Relaxed structures: SrPd2Ga

Superlattices of SrPd2Ga and SrCo2Ga were built with (100) interfaces. Each has n planes of Pd and then n of Co, and n was varied. Indices refer to the conventional cell of the ordered crystal (Pmmn). Each stands free: its atoms and lattice relaxed, so the two kinds of layer share one in-plane lattice. The two pure crystals are given unstrained, in the same structure.

SrCoPdGa (Pmm2), 1 + 1 superlattice, spin-polarized, relaxed in PBEsol (VASP):
{"group": "Pmm2", "cell": {"a": 4.252, "b": 6.586, "c": 5.807}, "sites": [["Co", "2h", 0.5, 0.3308, 0.6], ["Ga", "1b", 0, 0.5, 0.6635], ["Ga", "1c", 0.5, 0, 0.3848], ["Pd", "2g", 0, 0.207, 0.382], ["Sr", "1a", 0, 0, 0.8687], ["Sr", "1d", 0.5, 0.5, 0.119]]}

SrCoPdGa (P21/m), 2 + 2 superlattice, spin-polarized, relaxed in PBEsol (VASP):
{"group": "P2_1/m", "cell": {"a": 5.792, "b": 6.628, "c": 8.475, "beta": 90.63}, "sites": [["Co", "4f", 0.4264, 0.5783, 0.3851], ["Ga", "2e", 0.3583, 0.75, 0.1291], ["Ga", "2e", 0.3663, 0.75, 0.6264], ["Pd", "4f", 0.3614, 0.5451, 0.8711], ["Sr", "2e", 0.1032, 0.25, 0.6219], ["Sr", "2e", 0.1462, 0.25, 0.1281]]}

SrCo2Ga (Pmmn), spin-polarized, relaxed in PBEsol (VASP):
{"group": "Pmmn", "origin": 2, "cell": {"a": 4.092, "b": 6.705, "c": 5.654}, "sites": [["Co", "4e", 0.25, 0.071, 0.5704], ["Ga", "2b", 0.25, 0.75, 0.3796], ["Sr", "2a", 0.25, 0.25, 0.1061]]}
